Relaxed structures: LiH

In LiH, one Li atom in 27 was replaced by Mg, Hg or Pb. All runs used one cell of 54 atoms, in which the atoms and the lattice relaxed.

Mg substituting for Li in LiH (Fm-3m), 1 in 27, relaxed in PBEsol (ABINIT):
{"group": "Fm-3m", "cell": {"a": 12.017}, "sites": [["H", "4b", 0, 0, 0.5], ["H", "24e", 0, 0, 0.164], ["H", "32f", 0.1658, 0.1658, 0.1658], ["H", "48i", 0, 0.1663, 0.3337], ["Li", "24e", 0, 0, 0.3353], ["Li", "32f", 0.1666, 0.1666, 0.3334], ["Li", "48h", 0, 0.1699, 0.1699], ["Mg", "4a", 0, 0, 0]]}

Hg substituting for Li in LiH (Fm-3m), 1 in 27, spin-polarized, relaxed in PBEsol (ABINIT):
{"group": "Fm-3m", "cell": {"a": 12.126}, "sites": [["H", "4b", 0, 0, 0.5], ["H", "24e", 0, 0, 0.1834], ["H", "32f", 0.1664, 0.1664, 0.1664], ["H", "48i", 0, 0.1664, 0.3336], ["Hg", "4a", 0, 0, 0], ["Li", "24e", 0, 0, 0.337], ["Li", "32f", 0.1661, 0.1661, 0.3339], ["Li", "48h", 0, 0.1686, 0.1686]]}
